Monoclinic CuAuS2F2 from first principles

CuAuS2F2 was built from AgOF (P-1) by replacing Ag by Cu, then replacing O by S, then making a 1 + 1 superlattice of Cu and Au (010) planes (on the ordered crystal's own axes).

r2SCAN+D3(BJ): meta-GGA DFT (our DFT code), gave the structure
HSE06+D3(BJ): hybrid DFT (our DFT code), relaxed for itself
rVV10: plane-wave DFT (VASP), relaxed for itself
HISS+SOC: hybrid DFT (our DFT code), at the r2SCAN+D3(BJ) geometry

Computing times, on virtual CPUs of a shared AMD EPYC server
Method | k-points | One run
r2SCAN+D3(BJ) (our DFT code) | 7×6×4 | 1.7 min on 1 CPU
r2SCAN+D3(BJ) (VASP) | 7×6×4 | not given
rVV10 (VASP) | 7×6×4 | not given
SCAN+rVV10 (VASP) | 7×6×4 | not given
r2SCAN+D3(BJ)-ATM (our DFT code) | 7×6×4 | 55 s on 1 CPU
HISS+SOC (our DFT code) | 7×6×4 | 4.6 min on 16 CPUs
HSE06+D3(BJ) (our DFT code) | 7×6×4 | 68 s on 6 CPUs
One run is the wall time to compute the 12-atom cell from scratch, at fixed geometry with those k-points, plus any analysis of its bands, orbitals and charges, which differs between methods.

A machine-learned potential finds that this structure, once disturbed, distorts and gains at least 70 meV per atom. The formation energy's elemental references include the S8 molecule. HSE06+D3(BJ) (our DFT code): In tests on layered crystals, this functional made a layer's own lattice about 1% too small, and put the layers about 3% too close. HSE06+D3(BJ) tends to make a metal's bands too wide and its moments too large, so a GGA is often nearer to measurement. HISS+SOC tends to make a metal's bands too wide and its moments too large, so a GGA is often nearer to measurement. HISS is a doubly range-separated hybrid on PBE, with exact exchange only at middle range. The density of states is a broadened average over interpolated bands, and can be 20% or more from the value at the Fermi level itself.

The crystal is monoclinic (P2/m). Its primitive cell in extended XYZ format, in Å:
12
Lattice="-0.532 5.1702 0 0 0 5.169 7.5946 0.1901 0" pbc="T T T"
S 6.897 4.38 0
S 6.931 1.861 2.584
S 0.165 0.98 0
S 0.131 3.499 2.584
F 2.701 3.874 0
F 3.035 1.459 2.584
F 4.362 1.487 0
F 4.027 3.901 2.584
Au 4.746 4.155 0
Au 2.316 1.206 0
Cu 4.852 1.98 2.584
Cu 2.21 3.38 2.584

Property | r2SCAN+D3(BJ) | HSE06+D3(BJ) | rVV10 | HISS+SOC
Formation energy (eV/atom) | −0.624 | −0.463 | −0.670 | n/a
Volume per atom (Å³) | 16.96 | 16.40 | 17.75 | n/a
Density of states within 0.4 eV of E_F (states/eV per atom) | 0.50 | 0.37 | 0.59 | 0.36

It has no band gap in r2SCAN+D3(BJ). It has none in HISS+SOC or HSE06+D3(BJ) either.